Orthorhombic MnCoF2Cl2 from first principles

MnCoF2Cl2 was built from FeCoF2Cl2 (Cmmm; itself made from FeF2 by substitution) by replacing Fe by Mn.

How was it computed?
We optimised the atoms and lattice with plane-wave PBE in GPAW, keeping the symmetry. We then ran rSCAN (VASP) on the result. For comparison we relaxed it with the machine-learned potential MACE-MPA-0.

Computing times, on virtual CPUs of a shared server
Method | k-points | One run
PBE (GPAW) | 7×7×10 | 2.9 min on 8 CPUs
rSCAN (VASP) | 7×7×10 | not given
MACE-MPA-0 | n/a | under 1 s on 1 CPU
One run is the wall time to compute the 6-atom cell from scratch, at fixed geometry with those k-points, plus any analysis of its bands, orbitals and charges, which differs between methods.

The formation energy's elemental references include antiferromagnetic fcc Mn. Bulk MnCoF2Cl2 was computed with one antiparallel order, which can lower its symmetry. At its relaxed geometry under PBE, the parallel order ends about 110 meV per magnetic atom higher, and no other order was tried.

Where are the atoms?
data_MnCoF2Cl2
_symmetry_space_group_name_H-M 'Cmmm'
_symmetry_Int_Tables_number 65
_cell_length_a 6.867
_cell_length_b 8.354
_cell_length_c 3.439
_cell_angle_alpha 90
_cell_angle_beta 90
_cell_angle_gamma 90
loop_
_atom_site_label
_atom_site_fract_x
_atom_site_fract_y
_atom_site_fract_z
F1 0.3127 0 0
Cl1 0 0.2124 0.5
Mn1 0 0 0
Co1 0 0.5 0.5

What is known of its stability?
At 0 K, local-orbital PBEsol in the program SIESTA finds no imaginary vibration at the zone centre.

What does the calculation predict?
Property | PBE | MACE-MPA-0 | rSCAN
Band gap (eV) | 0.02 | n/a | 0.94
Formation energy (eV/atom) | −1.357 | n/a | n/a
Spin moment per atom (μB) | 0.33 | n/a | 0.33
Volume per atom (Å³) | 16.44 | 17.75 | n/a

The PBE gap is so narrow that the bands may be crossed or inverted. LDA in the program VASP disagrees on the volume per atom, giving 14.31 Å³.